Orthorhombic LaAuIn from first principles

The starting structure is a calculated one from the Alexandria database (agm002281509).

Method
Structure relaxed by r2SCAN in our DFT code. Also run on that structure: the hybrid HSE06 (our DFT code). Relaxed separately: PBEsol (our DFT code) and the machine-learned potential PET-OMAD-S.

Computing times, on virtual CPUs of a shared Intel Xeon server
Method | k-points | One run
r2SCAN (our DFT code) | 4×6×4 | 94 s on 4 CPUs
r2SCAN (VASP) | 4×6×4 | not given
PBEsol (our DFT code) | 4×6×4 | 2.5 min on 2 CPUs
r2SCAN+SOC (our DFT code) | 4×6×4 | 3.9 min on 4 CPUs
HSE06 (our DFT code) | 4×6×4 | 2 min on 12 CPUs
PET-OMAD-S | n/a | under 1 s on 1 CPU
One run is the wall time to compute the 12-atom cell from scratch, at fixed geometry with those k-points, plus any analysis of its bands, orbitals and charges, which differs between methods.

HSE06 tends to make a metal's bands too wide and its moments too large, so a GGA is often nearer to measurement. The density of states is a broadened average over interpolated bands, and can be 20% or more from the value at the Fermi level itself.

Properties
Formation energy (eV/atom): r2SCAN gives −0.835, PBEsol gives −0.738, PET-OMAD-S gives −0.766
Volume per atom (Å³): r2SCAN gives 25.63, PBEsol gives 24.69, PET-OMAD-S gives 24.66
Bulk modulus (GPa): PBEsol gives 80, PET-OMAD-S gives 75
Density of states within 0.4 eV of E_F (states/eV per atom): r2SCAN gives 0.66, HSE06 gives 0.57, PBEsol gives 0.73
Shear modulus (GPa): PBEsol gives 24, PET-OMAD-S gives 27
Debye temperature from elasticity (K): PBEsol gives 179, PET-OMAD-S gives 187
Highest phonon at Γ (cm⁻¹): PBEsol gives 164, PET-OMAD-S gives 169

It has no band gap in r2SCAN. It has none in HSE06 either.

Stability
At 0 K, PBEsol finds no imaginary vibration at the zone centre.

Structure
data_LaAuIn
_symmetry_space_group_name_H-M 'Pnma'
_symmetry_Int_Tables_number 62
_cell_length_a 7.721
_cell_length_b 4.827
_cell_length_c 8.254
_cell_angle_alpha 90
_cell_angle_beta 90
_cell_angle_gamma 90
loop_
_atom_site_label
_atom_site_fract_x
_atom_site_fract_y
_atom_site_fract_z
In1 0.1827 0.25 0.4169
La1 0.0125 0.25 0.7942
Au1 0.2883 0.25 0.0878